Relaxed structures: ZrGe5N8

In ZrGe5N8, every N atom was replaced by P or As. Each began in the structure of ZrGe5N8, and the atoms and the lattice relaxed within its symmetry.

ZrGe5N8 (I-4), relaxed in r2SCAN (VASP):
{"group": "I-4", "cell": {"a": 6.983, "c": 6.92}, "sites": [["Ge", "2c", 0, 0.5, 0.25], ["Ge", "8g", 0.1129, 0.7463, 0.8778], ["N", "8g", 0.0326, 0.2721, 0.1052], ["N", "8g", 0.0332, 0.2408, 0.6584], ["Zr", "2b", 0, 0, 0.5]]}

ZrGe5P8 (I-4), unstable to distortion according to a learned potential, relaxed in PBEsol (Quantum ESPRESSO):
{"group": "I-4", "cell": {"a": 8.851, "c": 6.82}, "sites": [["Ge", "2d", 0, 0.5, 0.75], ["Ge", "8g", 0.0877, 0.7485, 0.1177], ["P", "8g", 0.0179, 0.2926, 0.4321], ["P", "8g", 0.0264, 0.2112, 0.8039], ["Zr", "2b", 0, 0, 0.5]]}

ZrGe5As8 (I-4), unstable to distortion according to a learned potential, relaxed in PBEsol (Quantum ESPRESSO):
{"group": "I-4", "cell": {"a": 9.206, "c": 7.219}, "sites": [["As", "8g", 0.0121, 0.2923, 0.4297], ["As", "8g", 0.022, 0.2076, 0.8055], ["Ge", "2d", 0, 0.5, 0.75], ["Ge", "8g", 0.0911, 0.7471, 0.1164], ["Zr", "2b", 0, 0, 0.5]]}
